Crystal record: TlAlPAs (I41md)

TlAlPAs was built from InAlPAs (I41md; itself made from InAs by substitution) by replacing In by Tl.

The geometry is from r2SCAN (VASP, 450 eV cutoff) under symmetry constraints. Values from PBEsol (VASP) and the machine-learned potential PET-MAD-S 1.6 follow a separate relaxation.

Computing times, on virtual CPUs of a shared Intel Xeon server
Method | k-points | One run
r2SCAN (VASP) | 9×9×9 | not given
PBEsol (VASP) | 9×9×9 | not given
MS-PBEl (VASP) | 9×9×9 | not given
MS2 (GPAW) | 9×9×9 | 6.7 min on 6 CPUs
HSE06 (VASP) | 5×5×5 | not given
PET-MAD-S 1.6 | n/a | under 1 s on 1 CPU
One run is the wall time to compute the 8-atom cell from scratch, at fixed geometry with those k-points, plus any analysis of its bands, orbitals and charges, which differs between methods.

A machine-learned potential finds that this structure, once disturbed, distorts and gains at least 104 meV per atom. The formation energy's elemental references include orthorhombic P. Optical values are for the mean permittivity over polarisations, from direct transitions, broadened by 0.1 eV or more, and lack excitons, local fields and phonons. They have a k-mesh of their own (14×14×14), which can leave them a few per cent off. Free electrons have Gaussian fillings of 0.2 eV here, and an assumed damping of 0.1 eV. In tests on known metals, the reflectance of orange or red light was typically 5 points off, but up to 30 in coloured ones such as copper and gold. In tests on known crystals, the index and extinction at 193 nm were typically 0.1 off, and at times 0.6. The density of states is a broadened average over interpolated bands, and can be 20% or more from the value at the Fermi level itself.

The crystal is tetragonal (I41md). Its primitive cell in POSCAR format:
TlAlPAs
1.0
-2.7177 2.7177 5.6335
2.7177 -2.7177 5.6335
2.7177 2.7177 -5.6335
Al P As Tl
2 2 2 2
Direct
0.2424 0.7424 0.5
0.4924 0.4924 0
0.0239 0.5239 0.5
0.2739 0.2739 0
0.4688 0.9688 0.5
0.7188 0.7188 0
0.7649 0.2649 0.5
0.0149 0.0149 0

At 0 K, PET-MAD-S 1.6 finds it unstable, with imaginary vibration at the zone centre (down to 105i cm⁻¹).

Property | Method and value
Formation energy (eV/atom) | r2SCAN gives 0.011, PBEsol gives 0.023, PET-MAD-S 1.6 gives 0.001
Volume per atom (Å³) | r2SCAN gives 20.80, PBEsol gives 20.36, PET-MAD-S 1.6 gives 20.73
Reflectance at 589 nm (%) | r2SCAN gives 57.4, PBEsol gives 58.3
Refractive index at 589 nm | r2SCAN gives 3.05, PBEsol gives 3.62
Extinction coefficient at 193 nm | r2SCAN gives 2.27, PBEsol gives 2.52
Density of states at E_F (states/eV per atom) | r2SCAN gives 0.36, PBEsol gives 0.38

It has no band gap in r2SCAN, and the states at the Fermi level are mainly As p and P p. Local-orbital BLYP in the program SIESTA has no result, as it relaxes the parent to another structure.